Magnetic moments of Cs3Mg2MnF9 (P63/mmc)

The starting structure is that of RbMgF3 (P63/mmc), with the Mg on one of its sites replaced by Mn, and Rb replaced by Cs.

Method
VASP relaxed the atoms and the lattice in PBE+U, with PBE PAW potentials (F, Mg, Mn_pv, Cs_sv), a 520 eV cutoff, Gaussian smearing of 0.05 eV, U = 3.9 eV on Mn d and 4×4×2 k-points along the computed cell's own vectors. r2SCAN was run once at that geometry, with no U, from the same starting spins. The spins are collinear and spin–orbit coupling is left out, so no moment has an orbital part. An atom's moment is the part within a sphere round it, so the atoms' moments needn't add up to the cell's. In a test, such moments on V to Ni lay typically 0.2 to 0.4 μB from measured ordered moments. In a test, a search of spin orders like the one below ended with antiparallel spins for three in four known antiferromagnets, and with parallel ones for seven in eight ferromagnets.

Computing times, on virtual CPUs of a shared server
Method | k-points | Work | Runs | Total CPU time
PBE+U (VASP) | 4×4×2 | 1 cell of 30 atoms, relaxed | 3 | 98 min
r2SCAN (VASP) | 4×4×2 | 1 cell of 30 atoms, fixed geometry | 1 | 73 min
A total includes any relaxation, mostly from another method's geometry, and further runs for band edges, spin states, other properties or references, whose cells and meshes can differ.

The PBE+U formation energy is against the pure elements, each relaxed by the same method but with no U on Mn. It includes the fitted corrections of Wang et al. (2021) that the Materials Project uses: −0.462 eV for each F and −1.668 eV for each Mn. In a test on known compounds, such values lay typically 0.05 eV per atom from measured enthalpies, and over 0.18 in one case of ten. It doesn't show whether the crystal is stable against other compounds.

Results
Property | Method and value
Net spin moment of the 30-atom cell | PBE+U gives 10.00 μB, r2SCAN gives 10.00 μB
Formation energy | PBE+U gives −3.340 eV/atom
Volume | PBE+U gives 16.55 Å³ per atom

In PBE+U the state given has parallel spins, and a gap at the computed k-points. Its spins started with sizes of 5 μB on Mn. The crystal was first relaxed from a start with parallel spins, and one other pattern of signs was then tried at that geometry. The first state is the one given. The other had antiparallel spins that cancel, and lay within 1 meV per atom of Mn of it, above or below. So small a difference leaves the true order open. The relaxation kept the symmetry of the atoms and their starting spins. Any distortions of under 0.02 Å were then averaged out.

Structure
The crystal is hexagonal (P63/mmc). Its 30-atom cell in POSCAR format:
Cs3Mg2MnF9
1.0
6.2117 0 0
-3.1059 5.3795 0
0 0 14.8562
F Mg Mn Cs
18 4 2 6
Direct
0.0566 0.5283 0.75
0.5283 0.0566 0.25
0.5283 0.4717 0.25
0.4717 0.5283 0.75
0.4717 0.9434 0.75
0.9434 0.4717 0.25
0.656 0.828 0.5816
0.828 0.656 0.0816
0.828 0.172 0.0816
0.172 0.828 0.5816
0.172 0.344 0.5816
0.344 0.172 0.4184
0.828 0.656 0.4184
0.344 0.172 0.0816
0.828 0.172 0.4184
0.172 0.828 0.9184
0.656 0.828 0.9184
0.172 0.344 0.9184
0.6667 0.3333 0.3456
0.3333 0.6667 0.8456
0.3333 0.6667 0.6544
0.6667 0.3333 0.1544
0 0 0.5
0 0 0
0 0 0.75
0 0 0.25
0.6667 0.3333 0.5988
0.3333 0.6667 0.0988
0.3333 0.6667 0.4012
0.6667 0.3333 0.9012

Spin moments in μB, in the same order of atoms:
PBE+U: 0.00 0.00 0.00 0.00 0.00 0.00 0.02 0.02 0.02 0.02 0.02 0.02 0.02 0.02 0.02 0.02 0.02 0.02 0.00 0.00 0.00 0.00 4.69 4.69 0.00 0.00 0.00 0.00 0.00 0.00
r2SCAN: 0.00 0.00 0.00 0.00 0.00 0.00 0.02 0.02 0.02 0.02 0.02 0.02 0.02 0.02 0.02 0.02 0.02 0.02 0.00 0.00 0.00 0.00 4.64 4.64 0.00 0.00 0.00 0.00 0.00 0.00